Relaxed structures: Ga2Al2B3As7

In Ga2Al2B3As7, every As atom was replaced by P or Sb. Each began in the structure of Ga2Al2B3As7, and the atoms and the lattice relaxed within its symmetry.

Ga2Al2B3As7 (I-4m2), relaxed in r2SCAN (our DFT code):
{"group": "I-4m2", "cell": {"a": 3.707, "c": 38.07}, "sites": [["Al", "4e", 0, 0, 0.2898], ["As", "2d", 0, 0.5, 0.75], ["As", "4f", 0, 0.5, 0.03], ["As", "4f", 0, 0.5, 0.1697], ["As", "4f", 0, 0.5, 0.6096], ["B", "2a", 0, 0, 0], ["B", "4e", 0, 0, 0.1396], ["Ga", "4e", 0, 0, 0.4302]]}

Ga2Al2B3As7 (I-4m2), relaxed in PBEsol (our DFT code):
{"group": "I-4m2", "cell": {"a": 3.691, "c": 38.047}, "sites": [["Al", "4e", 0, 0, 0.29], ["As", "2d", 0, 0.5, 0.75], ["As", "4f", 0, 0.5, 0.0296], ["As", "4f", 0, 0.5, 0.1692], ["As", "4f", 0, 0.5, 0.6097], ["B", "2a", 0, 0, 0], ["B", "4e", 0, 0, 0.1393], ["Ga", "4e", 0, 0, 0.4303]]}

Ga2Al2B3As7 (I-4m2), relaxed in r2SCAN+D3(BJ)-ATM (our DFT code):
{"group": "I-4m2", "cell": {"a": 3.693, "c": 37.967}, "sites": [["Al", "4e", 0, 0, 0.2102], ["As", "2c", 0, 0.5, 0.25], ["As", "4f", 0, 0.5, 0.1096], ["As", "4f", 0, 0.5, 0.5299], ["As", "4f", 0, 0.5, 0.6697], ["B", "2b", 0, 0, 0.5], ["B", "4e", 0, 0, 0.3604], ["Ga", "4e", 0, 0, 0.0698]]}

Ga2Al2B3As7 (I-4m2), relaxed in LDA (CP2K):
{"group": "I-4m2", "cell": {"a": 3.668, "c": 37.715}, "sites": [["Al", "4e", 0, 0, 0.2899], ["As", "2d", 0, 0.5, 0.75], ["As", "4f", 0, 0.5, 0.0297], ["As", "4f", 0, 0.5, 0.1695], ["As", "4f", 0, 0.5, 0.6098], ["B", "2a", 0, 0, 0], ["B", "4e", 0, 0, 0.1395], ["Ga", "4e", 0, 0, 0.4302]]}

Ga2Al2B3P7 (I-4m2), relaxed in PBEsol (our DFT code):
{"group": "I-4m2", "cell": {"a": 3.522, "c": 36.605}, "sites": [["Al", "4e", 0, 0, 0.2905], ["B", "2a", 0, 0, 0], ["B", "4e", 0, 0, 0.1389], ["Ga", "4e", 0, 0, 0.4305], ["P", "2d", 0, 0.5, 0.75], ["P", "4f", 0, 0.5, 0.0291], ["P", "4f", 0, 0.5, 0.1682], ["P", "4f", 0, 0.5, 0.6098]]}

Ga2Al2B3P7 (I-4m2), relaxed in r2SCAN+D3(BJ)-ATM (our DFT code):
{"group": "I-4m2", "cell": {"a": 3.527, "c": 36.555}, "sites": [["Al", "4e", 0, 0, 0.2098], ["B", "2b", 0, 0, 0.5], ["B", "4e", 0, 0, 0.3609], ["Ga", "4e", 0, 0, 0.0696], ["P", "2c", 0, 0.5, 0.25], ["P", "4f", 0, 0.5, 0.1097], ["P", "4f", 0, 0.5, 0.5294], ["P", "4f", 0, 0.5, 0.6687]]}

Ga2Al2B3Sb7 (I-4m2), relaxed in PBEsol (our DFT code):
{"group": "I-4m2", "cell": {"a": 4.023, "c": 41.122}, "sites": [["Al", "4e", 0, 0, 0.2901], ["B", "2a", 0, 0, 0], ["B", "4e", 0, 0, 0.139], ["Ga", "4e", 0, 0, 0.4304], ["Sb", "2d", 0, 0.5, 0.75], ["Sb", "4f", 0, 0.5, 0.0301], ["Sb", "4f", 0, 0.5, 0.1693], ["Sb", "4f", 0, 0.5, 0.609]]}

Ga2Al2B3Sb7 (I-4m2), relaxed in r2SCAN+D3(BJ)-ATM (our DFT code):
{"group": "I-4m2", "cell": {"a": 4.032, "c": 41.123}, "sites": [["Al", "4e", 0, 0, 0.2101], ["B", "2b", 0, 0, 0.5], ["B", "4e", 0, 0, 0.3608], ["Ga", "4e", 0, 0, 0.0696], ["Sb", "2c", 0, 0.5, 0.25], ["Sb", "4f", 0, 0.5, 0.1089], ["Sb", "4f", 0, 0.5, 0.5304], ["Sb", "4f", 0, 0.5, 0.6697]]}

Ga2Al2B3Sb7 (I-4m2), relaxed in LDA (CP2K):
{"group": "I-4m2", "cell": {"a": 3.995, "c": 40.731}, "sites": [["Al", "4e", 0, 0, 0.2899], ["B", "2a", 0, 0, 0], ["B", "4e", 0, 0, 0.1393], ["Ga", "4e", 0, 0, 0.4303], ["Sb", "2d", 0, 0.5, 0.75], ["Sb", "4f", 0, 0.5, 0.0303], ["Sb", "4f", 0, 0.5, 0.1697], ["Sb", "4f", 0, 0.5, 0.609]]}

Ga2Al2B3P7 (I-4m2), held on the lattice of Ga2Al2B3As7, relaxed in r2SCAN (our DFT code):
{"group": "I-4m2", "cell": {"a": 3.707, "c": 38.072}, "sites": [["Al", "4e", 0, 0, 0.2899], ["B", "2a", 0, 0, 0], ["B", "4e", 0, 0, 0.1395], ["Ga", "4e", 0, 0, 0.4302], ["P", "2d", 0, 0.5, 0.75], ["P", "4f", 0, 0.5, 0.0299], ["P", "4f", 0, 0.5, 0.1696], ["P", "4f", 0, 0.5, 0.6096]]}

Ga2Al2B3P7 (I-4m2), held on the lattice of Ga2Al2B3As7, relaxed in PBEsol (our DFT code):
{"group": "I-4m2", "cell": {"a": 3.691, "c": 38.048}, "sites": [["Al", "4e", 0, 0, 0.2902], ["B", "2a", 0, 0, 0], ["B", "4e", 0, 0, 0.1392], ["Ga", "4e", 0, 0, 0.4304], ["P", "2d", 0, 0.5, 0.75], ["P", "4f", 0, 0.5, 0.0295], ["P", "4f", 0, 0.5, 0.1689], ["P", "4f", 0, 0.5, 0.6097]]}

Ga2Al2B3P7 (I-4m2), held on the lattice of Ga2Al2B3As7, relaxed in r2SCAN+D3(BJ)-ATM (our DFT code):
{"group": "I-4m2", "cell": {"a": 3.693, "c": 37.969}, "sites": [["Al", "4e", 0, 0, 0.2899], ["B", "2a", 0, 0, 0], ["B", "4e", 0, 0, 0.1395], ["Ga", "4e", 0, 0, 0.4302], ["P", "2d", 0, 0.5, 0.75], ["P", "4f", 0, 0.5, 0.0299], ["P", "4f", 0, 0.5, 0.1696], ["P", "4f", 0, 0.5, 0.6096]]}
